Computed properties of Cu4Se3 (I41/amd)

Cu4Se3 was derived from Cu4O3 (I41/amd) by replacing O by Se.

Method
We optimised the atoms and lattice with plane-wave r2SCAN in VASP, keeping the symmetry. For comparison we relaxed it with PBEsol (VASP) and the machine-learned potential MACE-MPA-0.

Computing times, on virtual CPUs of a shared Intel Xeon server
Method | k-points | One run
r2SCAN (VASP) | 6×6×6 | not given
PBEsol (VASP) | 6×6×6 | not given
MS-B86bl (VASP) | 6×6×6 | not given
LAK (VASP) | 6×6×6 | not given
MACE-MPA-0 | n/a | under 1 s on 1 CPU
PBEsol+DMFT (w2dynamics) | 6×6×6 | 9 min on 16 CPUs
One run is the wall time to compute the 14-atom cell from scratch, at fixed geometry with those k-points, plus any analysis of its bands, orbitals and charges, which differs between methods. DMFT's k-points and times are for primitive cells, which can have fewer atoms, and one run covers its bands and all the iterations of its loop.

A machine-learned potential finds that this structure, once disturbed, distorts and gains at least 52 meV per atom. Optical values are for the mean permittivity over polarisations, from direct transitions, broadened by 0.1 eV or more, and lack excitons, local fields and phonons. They have a k-mesh of their own (8×8×8), which can leave them a few per cent off. Free electrons have Gaussian fillings of 0.2 eV here, and an assumed damping of 0.1 eV. In tests on known metals, the reflectance of orange or red light was typically 5 points off, but up to 30 in coloured ones such as copper and gold.

Structure
The crystal is tetragonal (I41/amd). Its primitive cell in POSCAR format:
Cu4Se3
1.0
-3.5571 3.5571 6.1816
3.5571 -3.5571 6.1816
3.5571 3.5571 -6.1816
Se Cu
6 8
Direct
0.25 0.75 0.5
0.5 0.5 0
0.7615 0.7615 0
0.9885 0.4885 0.5
0.5115 0.0115 0.5
0.2385 0.2385 0
0.375 0.625 0.75
0.375 0.125 0.75
0.875 0.625 0.25
0.375 0.625 0.25
0.875 0.125 0.75
0.875 0.625 0.75
0.375 0.125 0.25
0.875 0.125 0.25

Stability
At 0 K, MACE-MPA-0 finds it unstable, with imaginary vibration at the zone centre (down to 50i cm⁻¹).

Properties
Property | Method and value
Formation energy (eV/atom) | r2SCAN gives −0.006, PBEsol gives 0.097, MACE-MPA-0 gives 0.012
Volume per atom (Å³) | r2SCAN gives 22.35, PBEsol gives 21.84, MACE-MPA-0 gives 22.49
Reflectance at 589 nm (%) | r2SCAN gives 25.4, PBEsol gives 29.8
Refractive index at 589 nm | r2SCAN gives 1.86, PBEsol gives 2.22

It has no band gap in r2SCAN, and the states at the Fermi level are mainly Cu d and Se p. The hybrid HSE06 in the program VASP has no result, as it failed a test of convergence. Dynamical mean-field theory (PBEsol+DMFT in w2dynamics; U = 9.4 eV and J = 0.98 eV on Cu d; a static U of 3 eV on Se p) describes the paramagnet at 600 K. Such results depend on U and J, and some true Mott insulators stay metals. The paramagnet is a Fermi liquid. It has a mass enhancement of 1.0 and no large unscreened d moment.